Relaxed structures: LiBr

In LiBr, a fraction x of the Br atoms was replaced by Cl. Every composition used one cell of 8 atoms with 4 of these sites, and the atoms and the lattice relaxed.

Li4Br3Cl (Pm-3m), relaxed in PBE (CP2K):
{"group": "Pm-3m", "cell": {"a": 5.448}, "sites": [["Br", "3d", 0, 0, 0.5], ["Cl", "1b", 0.5, 0.5, 0.5], ["Li", "1a", 0, 0, 0], ["Li", "3c", 0, 0.5, 0.5]]}

Li2BrCl (P4/mmm), relaxed in r2SCAN (GPAW):
{"group": "P4/mmm", "cell": {"a": 3.766, "c": 5.31}, "sites": [["Br", "1c", 0.5, 0.5, 0], ["Cl", "1b", 0, 0, 0.5], ["Li", "1a", 0, 0, 0], ["Li", "1d", 0.5, 0.5, 0.5]]}

Li4BrCl3 (Pm-3m), relaxed in PBE (CP2K):
{"group": "Pm-3m", "cell": {"a": 5.267}, "sites": [["Br", "1a", 0, 0, 0], ["Cl", "3c", 0, 0.5, 0.5], ["Li", "1b", 0.5, 0.5, 0.5], ["Li", "3d", 0, 0, 0.5]]}

LiCl (Fm-3m), relaxed in r2SCAN (GPAW):
{"group": "Fm-3m", "cell": {"a": 5.121}, "sites": [["Cl", "4b", 0, 0, 0.5], ["Li", "4a", 0, 0, 0]]}
